Monoclinic Ta3Mo5 from first principles

The starting structure is a calculated one from the Alexandria database (agm003261883).

Our DFT code relaxed the cell in r2SCAN, with our DFT code's soft PAW datasets, plane waves to 500 eV, Gaussian smearing of 0.1 eV. A copy was also relaxed with the hybrid HSE06 (our DFT code) and PBEsol (our DFT code).

Computing times, on virtual CPUs of a shared AMD EPYC server
Method | k-points | One run
r2SCAN (our DFT code) | 9×9×8 | 3.1 min on 1 CPU
PBEsol (our DFT code) | 9×9×8 | 1.7 min on 1 CPU
r2SCAN-L (VASP) | 9×9×8 | not given
r2SCAN+SOC (our DFT code) | 9×9×8 | 2.2 min on 4 CPUs
HSE06 (our DFT code) | 7×7×7 | 85 s on 8 CPUs
HSEsol (our DFT code) | 7×7×7 | 81 s on 8 CPUs
One run is the wall time to compute the 8-atom cell from scratch, at fixed geometry with those k-points, plus any analysis of its bands, orbitals and charges, which differs between methods.

The resistivity is only the part that phonons cause in a perfect, ordered crystal, by the Boltzmann equation with harmonic phonons and no thermal expansion. In tests, half of 74 compounds measured 1.1 to 2 times r2SCAN's value, or 1.2 to 2.1 times PBEsol's, in part from their defects. A quarter measured more, carbides often several times as much, and a few about a third less than was computed. Spin-orbit coupling is left out, and can matter with Ta: in tests with Ta, W, Re, Ir and Pt, leaving it out put the resistivity 4 to 36% low. The mean over directions is the inverse of the mean conductivity, and is near a polycrystal's value. HSE06 tends to make a metal's bands too wide and its moments too large, so a GGA is often nearer to measurement.

Formation energy (eV/atom): r2SCAN gives −0.159, HSE06 gives −0.171, PBEsol gives −0.151
Volume per atom (Å³): r2SCAN gives 16.40, HSE06 gives 16.25, PBEsol gives 16.09
Resistivity from phonons at 300 K (mean over directions), in μΩ cm: r2SCAN gives 6.56, PBEsol gives 5.74
Bulk modulus (GPa): PBEsol gives 255

It has no band gap in r2SCAN, and the states at the Fermi level are mainly Mo d and Ta d. It has none in HSE06 or HSEsol either.

At 0 K, r2SCAN finds no imaginary vibration in a supercell of 64 atoms.

The crystal is monoclinic, C2 (No. 5), with a = 5.529 Å, b = 9.099 Å, c = 5.524 Å, β = 109.2°. Its sites are Mo 2a (0, 0.510, 0), 2b (0, 0.010, 1/2), 2b (0, 0.501, 1/2), 4c (0.248, 0.253, 0.749); Ta 2a (0, 0.999, 0), 4c (0.253, 0.258, 0.251).